Relaxed structures: ScTi6Nb

Shear strain was applied to ScTi6Nb between [1-100] and [0001]. The strain is the decrease of the right angle between them, in hundredths of a radian. Only the atoms relaxed in the strained cells.

ScTi6Nb (P-6m2), +1.5% shear strain between [1-100] and [0001], relaxed in PBEsol (Quantum ESPRESSO):
{"group": "Cm", "cell": {"a": 10.19, "b": 5.883, "c": 4.67, "beta": 90.86}, "sites": [["Nb", "2a", 0.1667, 0.5, 0], ["Sc", "2a", 0.3333, 0, 0.5], ["Ti", "2a", 0.161, 0, 0.9993], ["Ti", "2a", 0.3336, 0.5, 0.4997], ["Ti", "4b", 0.0832, 0.2495, 0.5002], ["Ti", "4b", 0.4195, 0.2586, 0.0003]]}

ScTi6Nb (P-6m2), +3% shear strain between [1-100] and [0001], relaxed in PBEsol (Quantum ESPRESSO):
{"group": "Cm", "cell": {"a": 10.191, "b": 5.883, "c": 4.671, "beta": 91.72}, "sites": [["Nb", "2a", 0.1667, 0.5, 0], ["Sc", "2a", 0.3333, 0, 0.5], ["Ti", "2a", 0.1609, 0, 0.9987], ["Ti", "2a", 0.3338, 0.5, 0.4992], ["Ti", "4b", 0.0832, 0.2496, 0.5004], ["Ti", "4b", 0.4195, 0.2585, 0.0006]]}

ScTi6Nb (P-6m2), +4.5% shear strain between [1-100] and [0001], relaxed in PBEsol (Quantum ESPRESSO):
{"group": "Cm", "cell": {"a": 10.193, "b": 5.883, "c": 4.671, "beta": 92.58}, "sites": [["Nb", "2a", 0.1668, 0.5, 0], ["Sc", "2a", 0.3333, 0, 0.5], ["Ti", "2a", 0.1609, 0, 0.998], ["Ti", "2a", 0.3338, 0.5, 0.4989], ["Ti", "4b", 0.0832, 0.2496, 0.5006], ["Ti", "4b", 0.4194, 0.2586, 0.0009]]}
